Relaxed structures: Nb5V2

Films of Nb5V2 with (100) faces were cut to different thicknesses. Each has the bulk's composition, and bare surfaces. Indices refer to the conventional cell of the ordered crystal (C2/m). On the cubic axes of the simpler crystal in which V and Nb aren't told apart, (100) is of the type {332}. The in-plane lattice was held at the bulk's, and all atoms relaxed.

The (100) surface of Nb5V2 (C2/m), 4.6 Å film, relaxed in PBEsol:
7
Lattice="4.5749 0 0 0 5.3704 0 0 0 16.8688" pbc="T T F"
Nb 2.287 0.381 6.689
Nb 0 2.022 7.18
V 2.287 3.344 7.901
Nb 0 4.815 8.434
V 2.287 0.916 8.968
Nb 0 2.238 9.689
Nb 2.287 3.879 10.18

The (100) surface of Nb5V2 (C2/m), 9.3 Å film, relaxed in PBEsol:
14
Lattice="4.5749 0 0 0 5.3704 0 0 0 21.5074" pbc="T T F"
Nb 2.287 0.439 6.774
Nb 0 2.123 7.135
V 2.287 3.288 7.959
Nb 0 4.908 8.342
V 2.287 0.942 9.089
Nb 0 2.351 9.769
Nb 2.287 3.834 10.401
Nb 0 5.242 11.106
Nb 2.287 1.355 11.739
V 0 2.764 12.419
Nb 2.287 4.168 13.166
V 0 0.418 13.548
Nb 2.287 1.582 14.372
Nb 0 3.267 14.733

The (100) surface of Nb5V2 (C2/m), 13.9 Å film, relaxed in PBEsol:
21
Lattice="4.5749 0 0 0 5.3704 0 0 0 26.1461" pbc="T T F"
Nb 2.287 0.491 6.792
Nb 0 2.168 7.134
V 2.287 3.319 7.936
Nb 0 4.943 8.327
V 2.287 0.978 9.106
Nb 0 2.398 9.762
Nb 2.287 3.88 10.376
Nb 0 5.299 11.124
Nb 2.287 1.417 11.714
V 0 2.803 12.444
Nb 2.287 4.26 13.073
V 0 0.347 13.702
Nb 2.287 1.734 14.432
Nb 0 3.222 15.022
Nb 2.287 4.641 15.77
Nb 0 0.752 16.384
V 2.287 2.172 17.04
Nb 0 3.578 17.819
V 2.287 5.202 18.211
Nb 0 0.982 19.012
Nb 2.287 2.66 19.354
